Relaxed structures: Mo2Ti2Si3Ge

Biaxial strain was applied to Mo2Ti2Si3Ge in the (001) plane. Positive strain is tensile. Indices refer to the conventional cell of the ordered crystal (Pm). On the hexagonal axes of the simpler crystal in which Si and Ge aren't told apart, (001) is of the type {0001}. The atoms and the rest of the lattice relaxed, so that the only stress is the imposed one.

Mo2Ti2Si3Ge (Pm), -1% biaxial strain in the (001) plane, relaxed in PBEsol (VASP):
{"group": "Pm", "cell": {"a": 5.057, "b": 2.922, "c": 7.935, "beta": 90.0}, "sites": [["Ge", "1b", 0.8741, 0.5, 0.746], ["Mo", "1a", 0.0339, 0, 0.4912], ["Mo", "1b", 0.5313, 0.5, 0.5023], ["Si", "1a", 0.3585, 0, 0.7414], ["Si", "1a", 0.375, 0, 0.2573], ["Si", "1b", 0.8561, 0.5, 0.2562], ["Ti", "1a", 0.0357, 0, 0.0073], ["Ti", "1b", 0.5295, 0.5, 0.9984]]}

Mo2Ti2Si3Ge (Pm), -0.5% biaxial strain in the (001) plane, relaxed in PBEsol (VASP):
{"group": "Pm", "cell": {"a": 5.083, "b": 2.936, "c": 7.9, "beta": 90.0}, "sites": [["Ge", "1b", 0.8749, 0.5, 0.7458], ["Mo", "1a", 0.0341, 0, 0.4905], ["Mo", "1b", 0.5313, 0.5, 0.5028], ["Si", "1a", 0.3575, 0, 0.7412], ["Si", "1a", 0.3759, 0, 0.2575], ["Si", "1b", 0.8551, 0.5, 0.2564], ["Ti", "1a", 0.0358, 0, 0.0079], ["Ti", "1b", 0.5295, 0.5, 0.9978]]}

Mo2Ti2Si3Ge (Pm), +0.5% biaxial strain in the (001) plane, relaxed in PBEsol (VASP):
{"group": "Pm", "cell": {"a": 5.134, "b": 2.966, "c": 7.824, "beta": 90.01}, "sites": [["Ge", "1b", 0.877, 0.5, 0.7457], ["Mo", "1a", 0.0345, 0, 0.4889], ["Mo", "1b", 0.5314, 0.5, 0.5039], ["Si", "1a", 0.3553, 0, 0.7411], ["Si", "1a", 0.378, 0, 0.2579], ["Si", "1b", 0.8525, 0.5, 0.2566], ["Ti", "1a", 0.036, 0, 0.0095], ["Ti", "1b", 0.5293, 0.5, 0.9964]]}

Mo2Ti2Si3Ge (Pm), +1% biaxial strain in the (001) plane, relaxed in PBEsol (VASP):
{"group": "Pm", "cell": {"a": 5.159, "b": 2.981, "c": 7.783, "beta": 90.01}, "sites": [["Ge", "1b", 0.8787, 0.5, 0.7456], ["Mo", "1a", 0.0347, 0, 0.4878], ["Mo", "1b", 0.5313, 0.5, 0.5048], ["Si", "1a", 0.3536, 0, 0.741], ["Si", "1a", 0.3798, 0, 0.258], ["Si", "1b", 0.8506, 0.5, 0.2568], ["Ti", "1a", 0.0361, 0, 0.0108], ["Ti", "1b", 0.5293, 0.5, 0.9953]]}

Mo2Ti2Si3Ge (Pm), +1% biaxial strain in the (001) plane, other dimensions held, relaxed in PBEsol (VASP):
{"group": "Pm", "cell": {"a": 5.159, "b": 2.981, "c": 7.863, "beta": 90.01}, "sites": [["Ge", "1b", 0.8765, 0.5, 0.7452], ["Mo", "1a", 0.0345, 0, 0.4891], ["Mo", "1b", 0.5313, 0.5, 0.5035], ["Si", "1a", 0.3557, 0, 0.7405], ["Si", "1a", 0.3775, 0, 0.2584], ["Si", "1b", 0.8531, 0.5, 0.2571], ["Ti", "1a", 0.036, 0, 0.0094], ["Ti", "1b", 0.5292, 0.5, 0.9968]]}
